W2STe2Se (Cm)

W2STe2Se was derived from W2STe3 (P3m1; itself made from WTe2 by substitution) by replacing 33.3% of the Te by Se in an ordered pattern.

Our DFT code relaxed the cell in r2SCAN+rVV10, with our DFT code's soft PAW datasets, plane waves to 500 eV, Gaussian smearing of 0.02 eV. That geometry also served for the hybrid HSE06 (our DFT code).

Computing times, on virtual CPUs of a shared AMD EPYC server
Method | k-points | One run
r2SCAN+rVV10 (our DFT code) | 7×7×7 | 4.3 min on 2 CPUs
HSE06 (our DFT code) | 4×4×4 | 84 s on 4 CPUs
One run is the wall time to compute the 12-atom cell from scratch, at fixed geometry with those k-points, plus any analysis of its bands, orbitals and charges, which differs between methods.

Spin-orbit coupling is left out of the properties listed below, though the crystal holds Te and W. The formation energy's elemental references include the S8 molecule.

{"space_group": "Cm (No. 8)", "abc_angstrom": [27.902, 3.379, 5.844], "angles": [90, 101.89, 90], "sites": [["S", "2a", 0.1868, 0, 0.1874], ["S", "2a", 0.6853, 0, 0.6846], ["Te", "2a", 0.9373, 0, 0.6039], ["Te", "2a", 0.4396, 0, 0.1025], ["Se", "2a", 0.0714, 0, 0.0729], ["Te", "2a", 0.5633, 0, 0.565], ["Te", "2a", 0.8021, 0, 0.4698], ["Se", "2a", 0.31, 0, 0.9766], ["W", "2a", 0.632, 0, 0.2947], ["W", "2a", 0.1321, 0, 0.8042], ["W", "2a", 0.3701, 0, 0.3634], ["W", "2a", 0.8699, 0, 0.8752]]}

At 0 K, r2SCAN+rVV10 finds no imaginary vibration at the zone centre. Its r2SCAN+rVV10 energy of mixing from W2STe3 and W2SSe3 in the P3m1 structure is +11 meV/atom.

Method | Band gap (eV) | Formation energy (eV/atom) | Volume per atom (Å³)
r2SCAN+rVV10 | 0.59 | −0.391 | 22.46
HSE06 | 0.90 | n/a | n/a

In r2SCAN+rVV10 the gap is indirect; the conduction edge is mainly W d. Local-orbital optB88-vdW in the program CP2K disagrees on the band gap, giving 0.33 eV. The hybrid DD-PBE0 in our DFT code has no result, as it needs a permittivity, and no sound one was reached.